Relaxed structures: WN

The amount of F in WN was varied, by putting it in place of one N atom in cells of 36, 16 and 8 atoms. In each cell the atoms and the lattice relaxed.

WN (P-6m2), relaxed in vdW-DF-cx (VASP):
{"group": "P-6m2", "cell": {"a": 2.846, "c": 2.891}, "sites": [["N", "1f", "2/3", "1/3", 0.5], ["W", "1a", 0, 0, 0]]}

WN (P-6m2), relaxed in vdW-DF3-opt1 (Quantum ESPRESSO):
{"group": "P-6m2", "cell": {"a": 2.851, "c": 2.894}, "sites": [["N", "1f", "2/3", "1/3", 0.5], ["W", "1a", 0, 0, 0]]}

F substituting for N in WN (P-6m2), 5.56% F, relaxed in r2SCAN (our DFT code) (doubtful: the result may have an error that comes from the set-up or the analysis):
{"group": "R3m", "cell": {"a": 8.61, "c": 17.563}, "sites": [["F", "3a", 0, 0, 0.0121], ["N", "3a", 0, 0, 0.152], ["N", "3a", 0, 0, 0.3082], ["N", "3a", 0, 0, 0.4847], ["N", "3a", 0, 0, 0.6439], ["N", "3a", 0, 0, 0.8083], ["N", "18c", 0.0009, 0.3372, 0.1371], ["N", "18c", 0.0017, 0.3371, 0.6316], ["W", "9b", 0.0733, 0.5367, 0.7226], ["W", "9b", 0.1027, 0.5514, 0.388], ["W", "9b", 0.1057, 0.5528, 0.0533], ["W", "9b", 0.1101, 0.2202, 0.2218], ["W", "9b", 0.1108, 0.5554, 0.2226], ["W", "9b", 0.1109, 0.2219, 0.8845]]}

F substituting for N in WN (P-6m2), 5.56% F, relaxed in PBEsol (our DFT code) (doubtful: the result may have an error that comes from the set-up or the analysis):
{"group": "R3m", "cell": {"a": 8.578, "c": 17.421}, "sites": [["F", "3a", 0, 0, 0.0078], ["N", "3a", 0, 0, 0.1489], ["N", "3a", 0, 0, 0.3073], ["N", "3a", 0, 0, 0.4828], ["N", "3a", 0, 0, 0.6435], ["N", "3a", 0, 0, 0.8083], ["N", "18c", 0.0009, 0.3375, 0.137], ["N", "18c", 0.0013, 0.3372, 0.633], ["W", "9b", 0.0777, 0.5389, 0.7234], ["W", "9b", 0.1041, 0.5521, 0.388], ["W", "9b", 0.1078, 0.5539, 0.0536], ["W", "9b", 0.1099, 0.555, 0.5511], ["W", "9b", 0.1102, 0.2204, 0.2218], ["W", "9b", 0.1111, 0.2222, 0.556]]}

F substituting for N in WN (P-6m2), 5.56% F, relaxed in r2SCAN+SOC (our DFT code) (doubtful: the result may have an error that comes from the set-up or the analysis):
{"group": "R3m", "cell": {"a": 8.608, "c": 17.562}, "sites": [["F", "3a", 0, 0, 0.0111], ["N", "3a", 0, 0, 0.1515], ["N", "3a", 0, 0, 0.3076], ["N", "3a", 0, 0, 0.4838], ["N", "3a", 0, 0, 0.643], ["N", "3a", 0, 0, 0.8077], ["N", "18c", 0.0013, 0.3373, 0.1374], ["N", "18c", 0.002, 0.3312, 0.9654], ["W", "9b", 0.0739, 0.537, 0.7229], ["W", "9b", 0.1026, 0.5513, 0.388], ["W", "9b", 0.1057, 0.5528, 0.0534], ["W", "9b", 0.1099, 0.2199, 0.2219], ["W", "9b", 0.1109, 0.2218, 0.8843], ["W", "9b", 0.1111, 0.2221, 0.5558]]}

F substituting for N in WN (P-6m2), 5.56% F, relaxed in HSE06 (our DFT code) (doubtful: the result may have an error that comes from the set-up or the analysis):
{"group": "R3m", "cell": {"a": 8.582, "c": 17.46}, "sites": [["F", "3a", 0, 0, 0.0134], ["N", "3a", 0, 0, 0.1526], ["N", "3a", 0, 0, 0.3094], ["N", "3a", 0, 0, 0.4863], ["N", "3a", 0, 0, 0.6461], ["N", "3a", 0, 0, 0.8104], ["N", "18c", 0.001, 0.3363, 0.6312], ["N", "18c", 0.0018, 0.3381, 0.1362], ["W", "9b", 0.0738, 0.5369, 0.7223], ["W", "9b", 0.1028, 0.5514, 0.3885], ["W", "9b", 0.1064, 0.5532, 0.0527], ["W", "9b", 0.1095, 0.5547, 0.5514], ["W", "9b", 0.1103, 0.5551, 0.2226], ["W", "9b", 0.1105, 0.2211, 0.2215]]}

F substituting for N in WN (P-6m2), 12.5% F, relaxed in r2SCAN (our DFT code):
{"group": "P-6m2", "cell": {"a": 5.792, "c": 5.82}, "sites": [["F", "1a", 0, 0, 0], ["N", "1b", 0, 0, 0.5], ["N", "3j", 0.0033, 0.5017, 0], ["N", "3k", 0.5107, 0.0214, 0.5], ["W", "2i", "2/3", "1/3", 0.2474], ["W", "6n", 0.1812, 0.3625, 0.2624]]}

F substituting for N in WN (P-6m2), 12.5% F, relaxed in PBEsol (our DFT code):
{"group": "P-6m2", "cell": {"a": 5.764, "c": 5.794}, "sites": [["F", "1a", 0, 0, 0], ["N", "1b", 0, 0, 0.5], ["N", "3j", 0.0032, 0.5016, 0], ["N", "3k", 0.5098, 0.0196, 0.5], ["W", "2i", "2/3", "1/3", 0.2481], ["W", "6n", 0.18, 0.3601, 0.2623]]}

F substituting for N in WN (P-6m2), 12.5% F, relaxed in r2SCAN+SOC (our DFT code):
{"group": "P-6m2", "cell": {"a": 5.789, "c": 5.826}, "sites": [["F", "1a", 0, 0, 0], ["N", "1b", 0, 0, 0.5], ["N", "3j", 0.0032, 0.5016, 0], ["N", "3k", 0.5101, 0.0203, 0.5], ["W", "2i", "2/3", "1/3", 0.2479], ["W", "6n", 0.1809, 0.3618, 0.2625]]}

F substituting for N in WN (P-6m2), 12.5% F, relaxed in HSE06 (our DFT code):
{"group": "P-6m2", "cell": {"a": 5.78, "c": 5.768}, "sites": [["F", "1a", 0, 0, 0], ["N", "1b", 0, 0, 0.5], ["N", "3j", 0.0034, 0.5017, 0], ["N", "3k", 0.5115, 0.023, 0.5], ["W", "2i", "2/3", "1/3", 0.2478], ["W", "6n", 0.1814, 0.3627, 0.2627]]}

F substituting for N in WN (P-6m2), 25% F, relaxed in r2SCAN (our DFT code) (doubtful: the result may have an error that comes from the set-up or the analysis):
8
Lattice="-1.4136 -2.4484 -2.9248 1.4136 2.4484 -2.9248 6.0005 -0.1998 0" pbc="T T T"
W 2.926 -0.057 -5.74
N 4.655 -1.055 -4.387
N 1.525 -0.955 -4.387
W 2.926 -0.057 -3.034
W 0.205 -0.118 -2.925
W 1.618 2.33 -2.925
N 1.589 -0.843 -1.462
F 4.086 -0.727 -1.462

F substituting for N in WN (P-6m2), 25% F, relaxed in PBEsol (our DFT code) (doubtful: the result may have an error that comes from the set-up or the analysis):
8
Lattice="-1.4073 -2.4375 -2.9224 1.4073 2.4375 -2.9224 5.935 -0.1766 0" pbc="T T T"
W 2.908 -0.054 -5.73
N 4.578 -1.018 -4.384
N 1.501 -0.943 -4.384
W 2.908 -0.054 -3.037
W 0.19 -0.11 -2.922
W 1.597 2.328 -2.922
N 1.568 -0.829 -1.461
F 4.062 -0.72 -1.461

F substituting for N in WN (P-6m2), 25% F, relaxed in vdW-DF-cx (VASP) (doubtful: the result may have an error that comes from the set-up or the analysis):
8
Lattice="-1.4083 -2.4392 -2.939 1.4083 2.4392 -2.939 5.9288 -0.1707 0" pbc="T T T"
W 2.906 -0.051 -5.761
N 4.564 -1.009 -4.409
N 1.497 -0.946 -4.409
W 2.906 -0.051 -3.056
W 0.185 -0.107 -2.939
W 1.593 2.333 -2.939
N 1.568 -0.824 -1.47
F 4.075 -0.727 -1.47

F substituting for N in WN (P-6m2), 25% F, relaxed in vdW-DF3-opt1 (Quantum ESPRESSO) (doubtful: the result may have an error that comes from the set-up or the analysis):
8
Lattice="-1.4117 -2.4451 -2.9372 1.4117 2.4451 -2.9372 5.9566 -0.1789 0" pbc="T T T"
W 2.919 -0.055 -5.759
N 4.596 -1.024 -4.406
N 1.508 -0.948 -4.406
W 2.919 -0.055 -3.053
W 0.19 -0.11 -2.937
W 1.601 2.336 -2.937
N 1.574 -0.832 -1.469
F 4.078 -0.724 -1.469

F substituting for N in WN (P-6m2), 25% F, relaxed in r2SCAN+SOC (our DFT code) (doubtful: the result may have an error that comes from the set-up or the analysis):
8
Lattice="-1.4129 -2.4472 -2.9253 1.4129 2.4472 -2.9253 6.0023 -0.2025 0" pbc="T T T"
W 2.928 -0.059 -5.741
N 4.654 -1.056 -4.388
N 1.526 -0.956 -4.388
W 2.928 -0.059 -3.035
W 0.204 -0.118 -2.925
W 1.617 2.329 -2.925
N 1.591 -0.843 -1.463
F 4.088 -0.729 -1.463

F substituting for N in WN (P-6m2), 25% F, relaxed in HSE06 (our DFT code) (doubtful: the result may have an error that comes from the set-up or the analysis):
8
Lattice="-1.4072 -2.4374 -2.9164 1.4072 2.4374 -2.9164 5.9738 -0.1991 0" pbc="T T T"
W 2.912 -0.056 -5.726
N 4.648 -1.059 -4.375
N 1.518 -0.948 -4.375
W 2.912 -0.056 -3.023
W 0.208 -0.12 -2.916
W 1.615 2.318 -2.916
N 1.58 -0.84 -1.458
F 4.052 -0.715 -1.458
